Relaxed structures: Al2NP

In Al2NP, every N atom was replaced by As or Sb. Each began in the structure of Al2NP, and the atoms and the lattice relaxed within its symmetry.

Al2SbP (P-6m2), unstable to distortion according to a learned potential, relaxed in PBE+D3(BJ) (VASP):
{"group": "P-6m2", "cell": {"a": 4.273, "c": 6.097}, "sites": [["Al", "1e", "2/3", "1/3", 0], ["Al", "1f", "2/3", "1/3", 0.5], ["P", "1c", "1/3", "2/3", 0], ["Sb", "1b", 0, 0, 0.5]]}
